Relaxed structures: NaBiTi2O6

Biaxial strain was applied to NaBiTi2O6 in the (0001) plane. Positive strain is tensile. The atoms and the rest of the lattice relaxed, so that the only stress is the imposed one.

NaBiTi2O6 (R3), relaxed in PBEsol+U (VASP):
{"group": "R3", "cell": {"a": 5.49, "c": 13.598}, "sites": [["Bi", "3a", 0, 0, 0.2168], ["Na", "3a", 0, 0, 0.7299], ["O", "9b", 0.0027, 0.5703, 0.2484], ["O", "9b", 0.014, 0.4425, 0.7539], ["Ti", "3a", 0, 0, 0.4917], ["Ti", "3a", 0, 0, 0.9888]]}

NaBiTi2O6 (R3), -2.4% biaxial strain in the (0001) plane, relaxed in r2SCAN (VASP):
{"group": "R3", "cell": {"a": 5.334, "c": 13.858}, "sites": [["Bi", "3a", 0, 0, 0.2159], ["Na", "3a", 0, 0, 0.722], ["O", "9b", 0.0038, 0.5633, 0.2513], ["O", "9b", 0.0118, 0.4381, 0.7559], ["Ti", "3a", 0, 0, 0.4879], ["Ti", "3a", 0, 0, 0.9866]]}

NaBiTi2O6 (R3), -2.4% biaxial strain in the (0001) plane, relaxed in PBEsol (Quantum ESPRESSO):
{"group": "R3", "cell": {"a": 5.311, "c": 13.79}, "sites": [["Bi", "3a", 0, 0, 0.7827], ["Na", "3a", 0, 0, 0.2758], ["O", "9b", 0.1065, 0.3444, 0.5782], ["O", "9b", 0.1075, 0.7703, 0.0822], ["Ti", "3a", 0, 0, 0.0134], ["Ti", "3a", 0, 0, 0.5127]]}

NaBiTi2O6 (R3), -1.2% biaxial strain in the (0001) plane, relaxed in r2SCAN (VASP):
{"group": "R3", "cell": {"a": 5.399, "c": 13.731}, "sites": [["Bi", "3a", 0, 0, 0.7845], ["Na", "3a", 0, 0, 0.2757], ["O", "9b", 0.1061, 0.7701, 0.0824], ["O", "9b", 0.1081, 0.345, 0.5773], ["Ti", "3a", 0, 0, 0.0147], ["Ti", "3a", 0, 0, 0.5119]]}

NaBiTi2O6 (R3), -1.2% biaxial strain in the (0001) plane, relaxed in PBEsol (Quantum ESPRESSO):
{"group": "R3", "cell": {"a": 5.376, "c": 13.657}, "sites": [["Bi", "3a", 0, 0, 0.2172], ["Na", "3a", 0, 0, 0.7259], ["O", "9b", 0.0027, 0.5635, 0.2508], ["O", "9b", 0.0107, 0.4428, 0.7552], ["Ti", "3a", 0, 0, 0.4875], ["Ti", "3a", 0, 0, 0.9855]]}

NaBiTi2O6 (R3), +1.2% biaxial strain in the (0001) plane, relaxed in r2SCAN (VASP):
{"group": "R3", "cell": {"a": 5.53, "c": 13.533}, "sites": [["Bi", "3a", 0, 0, 0.786], ["Na", "3a", 0, 0, 0.2736], ["O", "9b", 0.1059, 0.7721, 0.0827], ["O", "9b", 0.1146, 0.3445, 0.5765], ["Ti", "3a", 0, 0, 0.0172], ["Ti", "3a", 0, 0, 0.5114]]}

NaBiTi2O6 (R3), +1.2% biaxial strain in the (0001) plane, relaxed in PBEsol (Quantum ESPRESSO):
{"group": "R3", "cell": {"a": 5.507, "c": 13.44}, "sites": [["Bi", "3a", 0, 0, 0.7838], ["Na", "3a", 0, 0, 0.2719], ["O", "9b", 0.1042, 0.7707, 0.0829], ["O", "9b", 0.1149, 0.3433, 0.5775], ["Ti", "3a", 0, 0, 0.0169], ["Ti", "3a", 0, 0, 0.5122]]}

NaBiTi2O6 (R3), +2.4% biaxial strain in the (0001) plane, relaxed in r2SCAN (VASP):
{"group": "R3", "cell": {"a": 5.596, "c": 13.456}, "sites": [["Bi", "3a", 0, 0, 0.787], ["Na", "3a", 0, 0, 0.2728], ["O", "9b", 0.0008, 0.5598, 0.7495], ["O", "9b", 0.118, 0.3443, 0.5759], ["Ti", "3a", 0, 0, 0.0186], ["Ti", "3a", 0, 0, 0.5111]]}

NaBiTi2O6 (R3), +2.4% biaxial strain in the (0001) plane, relaxed in PBEsol (Quantum ESPRESSO):
{"group": "R3", "cell": {"a": 5.572, "c": 13.359}, "sites": [["Bi", "3a", 0, 0, 0.7847], ["Na", "3a", 0, 0, 0.2712], ["O", "9b", 0.0013, 0.5624, 0.7496], ["O", "9b", 0.1176, 0.3428, 0.5769], ["Ti", "3a", 0, 0, 0.0182], ["Ti", "3a", 0, 0, 0.5121]]}

NaBiTi2O6 (R3), +2.4% biaxial strain in the (0001) plane, relaxed in PBEsol+U (VASP):
{"group": "R3", "cell": {"a": 5.622, "c": 13.378}, "sites": [["Bi", "3a", 0, 0, 0.7842], ["Na", "3a", 0, 0, 0.2672], ["O", "9b", 0.0992, 0.7647, 0.0856], ["O", "9b", 0.1152, 0.3482, 0.5789], ["Ti", "3a", 0, 0, 0.0134], ["Ti", "3a", 0, 0, 0.5076]]}

NaBiTi2O6 (R3), +2.4% biaxial strain in the (0001) plane, other dimensions held, relaxed in r2SCAN (VASP):
{"group": "R3", "cell": {"a": 5.596, "c": 13.623}, "sites": [["Bi", "3a", 0, 0, 0.7886], ["Na", "3a", 0, 0, 0.2752], ["O", "9b", 0.0009, 0.5581, 0.7489], ["O", "9b", 0.1193, 0.3439, 0.5751], ["Ti", "3a", 0, 0, 0.019], ["Ti", "3a", 0, 0, 0.511]]}

NaBiTi2O6 (R3), +2.4% biaxial strain in the (0001) plane, other dimensions held, relaxed in PBEsol (Quantum ESPRESSO):
{"group": "R3", "cell": {"a": 5.572, "c": 13.541}, "sites": [["Bi", "3a", 0, 0, 0.7866], ["Na", "3a", 0, 0, 0.273], ["O", "9b", 0.0015, 0.561, 0.7491], ["O", "9b", 0.119, 0.3424, 0.5761], ["Ti", "3a", 0, 0, 0.0188], ["Ti", "3a", 0, 0, 0.512]]}
